Ti8Co3Cu5 (P4mm)

The starting structure is that of TiCu (P4/nmm), with 3/8 of the Cu replaced by Co in one ordered arrangement.

Method
r2SCAN: meta-GGA DFT (our DFT code), gave the structure
HSE06: hybrid DFT (our DFT code), relaxed for itself
PBEsol: plane-wave DFT (our DFT code), relaxed for itself
SevenNet-0: machine-learned potential, relaxed for itself

Computing times, on virtual CPUs of a shared AMD EPYC server
Method | k-points | One run
r2SCAN (our DFT code) | 8×8×3 | 2.4 min on 2 CPUs
r2SCAN (VASP) | 8×8×3 | not given
PBEsol (our DFT code) | 8×8×3 | 1.8 min on 2 CPUs
mBEEF (VASP) | 8×8×3 | not given
r2SCAN (our DFT code, second run) | 8×8×3 | 1.8 min on 2 CPUs
HSE06 (our DFT code) | 8×8×3 | 3.4 min on 16 CPUs
SevenNet-0 | n/a | under 1 s on 1 CPU
One run is the wall time to compute the 16-atom cell from scratch, at fixed geometry with those k-points, plus any analysis of its bands, orbitals and charges, which differs between methods.

r2SCAN tends to overstate a metal's moments. HSE06 tends to make a metal's bands too wide and its moments too large, so a GGA is often nearer to measurement. The density of states is a broadened average over interpolated bands, and can be 20% or more from the value at the Fermi level itself. The spins were started parallel, and another order may lie lower.

Properties
Formation energy (eV/atom): r2SCAN gives −0.122, PBEsol gives −0.147, SevenNet-0 gives −0.181
Spin moment per atom (μB): r2SCAN gives 0.20, HSE06 gives 0.29, PBEsol gives 0.07
Volume per atom (Å³): r2SCAN gives 13.91, PBEsol gives 13.43, SevenNet-0 gives 14.06
Density of states within 0.4 eV of E_F (states/eV per atom): r2SCAN gives 0.77, HSE06 gives 0.45, PBEsol gives 0.99

It has no band gap in r2SCAN. It has none in HSE06 either.

Stability
At 0 K, SevenNet-0 finds it unstable, with imaginary vibration at the zone centre (down to 30i cm⁻¹).

Structure
The crystal is tetragonal (P4mm). Its primitive cell in fractional coordinates:
a, b, c = 4.324, 4.324, 11.908 Å; α, β, γ = 90°, 90°, 90°
Ti 0.5 0.5 0.8224
Ti 0 0.5 0.6757
Ti 0.5 0.5 0.319
Ti 0 0.5 0.172
Ti 0 0 0.8238
Ti 0.5 0 0.6757
Ti 0 0 0.3214
Ti 0.5 0 0.172
Co 0.5 0.5 0.5571
Co 0.5 0.5 0.0618
Co 0 0 0.0615
Cu 0 0.5 0.9476
Cu 0 0.5 0.4447
Cu 0 0 0.5531
Cu 0.5 0 0.9476
Cu 0.5 0 0.4447